Relaxed structures: ZnSnN2

The crystal structure of ZnSnN2 was changed from R3m to Pna21, Cm or P21/c. The composition was held, and the atoms and the lattice relaxed within each structure's symmetry.

ZnSnN2 (R3m), started as R3m, relaxed in r2SCAN+D3(BJ) (VASP):
{"group": "R3m", "cell": {"a": 3.38, "c": 16.361}, "sites": [["N", "3a", 0, 0, 0.4392], ["N", "3a", 0, 0, 0.9339], ["Sn", "3a", 0, 0, 0.0569], ["Zn", "3a", 0, 0, 0.5672]]}

ZnSnN2 (R3m), started as R3m, relaxed in rev-vdW-DF2 (VASP):
{"group": "R3m", "cell": {"a": 3.408, "c": 16.514}, "sites": [["N", "3a", 0, 0, 0.0663], ["N", "3a", 0, 0, 0.5604], ["Sn", "3a", 0, 0, 0.9433], ["Zn", "3a", 0, 0, 0.4327]]}

ZnSnN2 (Pna21), relaxed in r2SCAN+D3(BJ) (VASP):
{"group": "Pna2_1", "cell": {"a": 5.835, "b": 6.715, "c": 5.461}, "sites": [["N", "4a", 0.0796, 0.6241, 0.3737], ["N", "4a", 0.0825, 0.1258, 0.3789], ["Sn", "4a", 0.0885, 0.1249, 0.9996], ["Zn", "4a", 0.0831, 0.625, 0.9989]]}

ZnSnN2 (Pna21), relaxed in rev-vdW-DF2 (VASP):
{"group": "Pna2_1", "cell": {"a": 5.876, "b": 6.77, "c": 5.515}, "sites": [["N", "4a", 0.0795, 0.6235, 0.3729], ["N", "4a", 0.083, 0.1264, 0.379], ["Sn", "4a", 0.0879, 0.1249, 0.9998], ["Zn", "4a", 0.0829, 0.6251, 0.9994]]}

ZnSnN2 (P21/c), relaxed in r2SCAN+D3(BJ) (VASP):
{"group": "P2_1/c", "cell": {"a": 5.703, "b": 6.697, "c": 5.874, "beta": 90.97}, "sites": [["N", "4e", 0.1862, 0.6343, 0.5904], ["N", "4e", 0.3193, 0.1314, 0.5882], ["Sn", "4e", 0.185, 0.1328, 0.9069], ["Zn", "4e", 0.3171, 0.6346, 0.9113]]}

ZnSnN2 (P21/c), relaxed in rev-vdW-DF2 (VASP):
{"group": "P2_1/c", "cell": {"a": 5.766, "b": 6.752, "c": 5.912, "beta": 90.91}, "sites": [["N", "4e", 0.1852, 0.6347, 0.5908], ["N", "4e", 0.3212, 0.131, 0.588], ["Sn", "4e", 0.1852, 0.1329, 0.9072], ["Zn", "4e", 0.3169, 0.6354, 0.9114]]}
